Relaxed structures: Co4Ni2AlIn5

In Co4Ni2AlIn5, every Co atom was replaced by Ru, Rh or Ir. Each began in the structure of Co4Ni2AlIn5, and the atoms and the lattice relaxed within its symmetry.

Co4Ni2AlIn5 (I4/mmm), relaxed in LDA (VASP):
{"group": "I4/mmm", "cell": {"a": 4.181, "c": 18.844}, "sites": [["Al", "2a", 0, 0, 0], ["Co", "8g", 0, 0.5, 0.0769], ["In", "2b", 0, 0, 0.5], ["In", "4e", 0, 0, 0.1627], ["In", "4e", 0, 0, 0.3355], ["Ni", "4d", 0, 0.5, 0.25]]}

Co4Ni2AlIn5 (I4/mmm), relaxed in r2SCAN-L (VASP):
{"group": "I4/mmm", "cell": {"a": 4.253, "c": 19.288}, "sites": [["Al", "2a", 0, 0, 0], ["Co", "8g", 0, 0.5, 0.0761], ["In", "2b", 0, 0, 0.5], ["In", "4e", 0, 0, 0.1621], ["In", "4e", 0, 0, 0.3359], ["Ni", "4d", 0, 0.5, 0.25]]}

Co4Ni2AlIn5 (I4/mmm), relaxed in HSE06 (our DFT code):
{"group": "I4/mmm", "cell": {"a": 4.208, "c": 19.276}, "sites": [["Al", "2a", 0, 0, 0], ["Co", "8g", 0, 0.5, 0.0762], ["In", "2b", 0, 0, 0.5], ["In", "4e", 0, 0, 0.1622], ["In", "4e", 0, 0, 0.3361], ["Ni", "4d", 0, 0.5, 0.25]]}

Co4Ni2AlIn5 (I4/mmm), relaxed in HSEsol (our DFT code):
{"group": "I4/mmm", "cell": {"a": 4.164, "c": 19.066}, "sites": [["Al", "2a", 0, 0, 0], ["Co", "8g", 0, 0.5, 0.0765], ["In", "2b", 0, 0, 0.5], ["In", "4e", 0, 0, 0.1624], ["In", "4e", 0, 0, 0.3361], ["Ni", "4d", 0, 0.5, 0.25]]}

Co4Ni2AlIn5 (I4/mmm), relaxed in vdW-DF-cx (SIESTA):
{"group": "I4/mmm", "cell": {"a": 4.271, "c": 19.102}, "sites": [["Al", "2a", 0, 0, 0], ["Co", "8g", 0, 0.5, 0.0768], ["In", "2b", 0, 0, 0.5], ["In", "4e", 0, 0, 0.1625], ["In", "4e", 0, 0, 0.3356], ["Ni", "4d", 0, 0.5, 0.25]]}

Ru4Ni2AlIn5 (I4/mmm), relaxed in PBEsol (our DFT code):
{"group": "I4/mmm", "cell": {"a": 4.465, "c": 18.423}, "sites": [["Al", "2a", 0, 0, 0], ["In", "2b", 0, 0, 0.5], ["In", "4e", 0, 0, 0.1669], ["In", "4e", 0, 0, 0.3314], ["Ni", "4d", 0, 0.5, 0.25], ["Ru", "8g", 0, 0.5, 0.0824]]}

Rh4Ni2AlIn5 (I4/mmm), relaxed in PBEsol (our DFT code):
{"group": "I4/mmm", "cell": {"a": 4.36, "c": 19.336}, "sites": [["Al", "2a", 0, 0, 0], ["In", "2b", 0, 0, 0.5], ["In", "4e", 0, 0, 0.1684], ["In", "4e", 0, 0, 0.3307], ["Ni", "4d", 0, 0.5, 0.25], ["Rh", "8g", 0, 0.5, 0.0799]]}

Ir4Ni2AlIn5 (I4/mmm), relaxed in PBEsol (our DFT code):
{"group": "I4/mmm", "cell": {"a": 4.309, "c": 20.065}, "sites": [["Al", "2a", 0, 0, 0], ["In", "2b", 0, 0, 0.5], ["In", "4e", 0, 0, 0.1694], ["In", "4e", 0, 0, 0.3304], ["Ir", "8g", 0, 0.5, 0.0802], ["Ni", "4d", 0, 0.5, 0.25]]}

Ir4Ni2AlIn5 (I4/mmm), relaxed in LDA (VASP):
{"group": "I4/mmm", "cell": {"a": 4.285, "c": 19.886}, "sites": [["Al", "2a", 0, 0, 0], ["In", "2b", 0, 0, 0.5], ["In", "4e", 0, 0, 0.1701], ["In", "4e", 0, 0, 0.3296], ["Ir", "8g", 0, 0.5, 0.0806], ["Ni", "4d", 0, 0.5, 0.25]]}

Ir4Ni2AlIn5 (I4/mmm), relaxed in r2SCAN-L (VASP):
{"group": "I4/mmm", "cell": {"a": 4.355, "c": 20.25}, "sites": [["Al", "2a", 0, 0, 0], ["In", "2b", 0, 0, 0.5], ["In", "4e", 0, 0, 0.1691], ["In", "4e", 0, 0, 0.3306], ["Ir", "8g", 0, 0.5, 0.0797], ["Ni", "4d", 0, 0.5, 0.25]]}

Ir4Ni2AlIn5 (I4/mmm), relaxed in HSE06 (our DFT code):
{"group": "I4/mmm", "cell": {"a": 4.33, "c": 19.989}, "sites": [["Al", "2a", 0, 0, 0], ["In", "2b", 0, 0, 0.5], ["In", "4e", 0, 0, 0.1688], ["In", "4e", 0, 0, 0.3308], ["Ir", "8g", 0, 0.5, 0.0796], ["Ni", "4d", 0, 0.5, 0.25]]}

Ir4Ni2AlIn5 (I4/mmm), relaxed in HSEsol (our DFT code):
{"group": "I4/mmm", "cell": {"a": 4.296, "c": 19.788}, "sites": [["Al", "2a", 0, 0, 0], ["In", "2b", 0, 0, 0.5], ["In", "4e", 0, 0, 0.1694], ["In", "4e", 0, 0, 0.3303], ["Ir", "8g", 0, 0.5, 0.08], ["Ni", "4d", 0, 0.5, 0.25]]}

Ir4Ni2AlIn5 (I4/mmm), relaxed in vdW-DF-cx (SIESTA):
{"group": "I4/mmm", "cell": {"a": 4.336, "c": 20.285}, "sites": [["Al", "2a", 0, 0, 0], ["In", "2b", 0, 0, 0.5], ["In", "4e", 0, 0, 0.1693], ["In", "4e", 0, 0, 0.3301], ["Ir", "8g", 0, 0.5, 0.0801], ["Ni", "4d", 0, 0.5, 0.25]]}

Rh4Ni2AlIn5 (I4/mmm), held on the lattice of Co4Ni2AlIn5, relaxed in r2SCAN (our DFT code):
{"group": "I4/mmm", "cell": {"a": 4.229, "c": 19.19}, "sites": [["Al", "2a", 0, 0, 0], ["In", "2b", 0, 0, 0.5], ["In", "4e", 0, 0, 0.1691], ["In", "4e", 0, 0, 0.3302], ["Ni", "4d", 0, 0.5, 0.25], ["Rh", "8g", 0, 0.5, 0.0801]]}

Rh4Ni2AlIn5 (I4/mmm), held on the lattice of Co4Ni2AlIn5, relaxed in PBEsol (our DFT code):
{"group": "I4/mmm", "cell": {"a": 4.222, "c": 19.042}, "sites": [["Al", "2a", 0, 0, 0], ["In", "2b", 0, 0, 0.5], ["In", "4e", 0, 0, 0.1692], ["In", "4e", 0, 0, 0.3301], ["Ni", "4d", 0, 0.5, 0.25], ["Rh", "8g", 0, 0.5, 0.0803]]}
